Relaxed structures: Y2Pt5Si2

One point defect at a time was put into Y2Pt5Si2: Si vacancy; Y vacancy (12-fold site); Pt vacancy (next to 2 Si). The perfect cell has 36 atoms. Its lattice was held, and the atoms relaxed.

Y2Pt5Si2 (P4/mmm), relaxed in r2SCAN:
{"group": "P4/mmm", "cell": {"a": 4.149, "c": 8.963}, "sites": [["Pt", "1c", 0.5, 0.5, 0], ["Pt", "4i", 0, 0.5, 0.2344], ["Si", "2h", 0.5, 0.5, 0.3693], ["Y", "1a", 0, 0, 0], ["Y", "1b", 0, 0, 0.5]]}

A neutral Si vacancy in Y2Pt5Si2 (P4/mmm), 36-atom cell, relaxed in r2SCAN:
{"group": "I4mm", "cell": {"a": 8.299, "c": 17.925}, "sites": [["Pt", "2a", 0, 0, 0.2533], ["Pt", "2a", 0, 0, 0.7499], ["Pt", "4b", 0, 0.5, 0.2506], ["Pt", "8d", 0, 0.2396, 0.3705], ["Pt", "8d", 0, 0.25, 0.8673], ["Pt", "8d", 0, 0.2501, 0.1313], ["Pt", "8d", 0, 0.2507, 0.6339], ["Si", "2a", 0, 0, 0.0658], ["Si", "2a", 0, 0, 0.5665], ["Si", "2a", 0, 0, 0.9345], ["Si", "4b", 0, 0.5, 0.0652], ["Si", "4b", 0, 0.5, 0.4313], ["Y", "8c", 0.2423, 0.2423, 0.4965], ["Y", "8c", 0.2478, 0.2478, 0.2508]]}

A neutral Si vacancy in Y2Pt5Si2 (P4/mmm), 36-atom cell, relaxed in PBEsol:
{"group": "I4mm", "cell": {"a": 8.218, "c": 17.898}, "sites": [["Pt", "2a", 0, 0, 0.2531], ["Pt", "2a", 0, 0, 0.75], ["Pt", "4b", 0, 0.5, 0.2507], ["Pt", "8d", 0, 0.2394, 0.3699], ["Pt", "8d", 0, 0.2491, 0.6341], ["Pt", "8d", 0, 0.2502, 0.8665], ["Pt", "8d", 0, 0.2503, 0.1327], ["Si", "2a", 0, 0, 0.0656], ["Si", "2a", 0, 0, 0.5622], ["Si", "2a", 0, 0, 0.9352], ["Si", "4b", 0, 0.5, 0.065], ["Si", "4b", 0, 0.5, 0.4321], ["Y", "8c", 0.2434, 0.2434, 0.4965], ["Y", "8c", 0.2481, 0.2481, 0.2509]]}

A neutral Y vacancy (12-fold site) in Y2Pt5Si2 (P4/mmm), 36-atom cell, relaxed in r2SCAN:
{"group": "I4/mmm", "cell": {"a": 8.299, "c": 17.925}, "sites": [["Pt", "8h", 0.2459, 0.2459, 0], ["Pt", "16n", 0, 0.2428, 0.115], ["Pt", "16n", 0, 0.2515, 0.3821], ["Si", "16m", 0.249, 0.249, 0.1832], ["Y", "2b", 0, 0, 0.5], ["Y", "4c", 0, 0.5, 0], ["Y", "4d", 0, 0.5, 0.25], ["Y", "4e", 0, 0, 0.2492]]}

A neutral Y vacancy (12-fold site) in Y2Pt5Si2 (P4/mmm), 36-atom cell, relaxed in PBEsol:
{"group": "I4/mmm", "cell": {"a": 8.218, "c": 17.898}, "sites": [["Pt", "8h", 0.2457, 0.2457, 0], ["Pt", "16n", 0, 0.2432, 0.114], ["Pt", "16n", 0, 0.2513, 0.3832], ["Si", "16m", 0.2489, 0.2489, 0.1839], ["Y", "2b", 0, 0, 0.5], ["Y", "4c", 0, 0.5, 0], ["Y", "4d", 0, 0.5, 0.25], ["Y", "4e", 0, 0, 0.2491]]}

A neutral Pt vacancy (next to 2 Si) in Y2Pt5Si2 (P4/mmm), 36-atom cell, relaxed in r2SCAN:
{"group": "Imm2", "cell": {"a": 8.299, "b": 8.299, "c": 17.925}, "sites": [["Pt", "2a", 0, 0, 0.1333], ["Pt", "2a", 0, 0, 0.6324], ["Pt", "2a", 0, 0, 0.8663], ["Pt", "2b", 0, 0.5, 0.1294], ["Pt", "2b", 0, 0.5, 0.3674], ["Pt", "2b", 0, 0.5, 0.6388], ["Pt", "2b", 0, 0.5, 0.8684], ["Pt", "4d", 0, 0.2511, 0.7512], ["Pt", "4d", 0, 0.2555, 0.2502], ["Pt", "8e", 0.2484, 0.2546, 0.3678], ["Pt", "8e", 0.2495, 0.2541, 0.6328], ["Si", "4d", 0, 0.2352, 0.4303], ["Si", "4d", 0, 0.249, 0.9338], ["Si", "4d", 0, 0.2495, 0.0655], ["Si", "4d", 0, 0.2528, 0.5648], ["Y", "4c", 0.2396, 0, 0.2562], ["Y", "4c", 0.2439, 0.5, 0.4986], ["Y", "4c", 0.2455, 0, 0.4985], ["Y", "4c", 0.2487, 0, 0.7486]]}

A neutral Pt vacancy (next to 2 Si) in Y2Pt5Si2 (P4/mmm), 36-atom cell, relaxed in PBEsol:
{"group": "Imm2", "cell": {"a": 8.218, "b": 8.218, "c": 17.898}, "sites": [["Pt", "2a", 0, 0, 0.1343], ["Pt", "2a", 0, 0, 0.6331], ["Pt", "2a", 0, 0, 0.8654], ["Pt", "2b", 0, 0.5, 0.131], ["Pt", "2b", 0, 0.5, 0.3671], ["Pt", "2b", 0, 0.5, 0.6389], ["Pt", "2b", 0, 0.5, 0.8676], ["Pt", "4d", 0, 0.2515, 0.751], ["Pt", "4d", 0, 0.2556, 0.2503], ["Pt", "8e", 0.249, 0.2551, 0.3669], ["Pt", "8e", 0.2491, 0.2541, 0.6337], ["Si", "4d", 0, 0.2296, 0.4295], ["Si", "4d", 0, 0.2491, 0.9346], ["Si", "4d", 0, 0.2495, 0.0653], ["Si", "4d", 0, 0.2527, 0.5637], ["Y", "4c", 0.2396, 0, 0.2562], ["Y", "4c", 0.2438, 0.5, 0.4982], ["Y", "4c", 0.2472, 0, 0.4992], ["Y", "4c", 0.2488, 0, 0.7488]]}
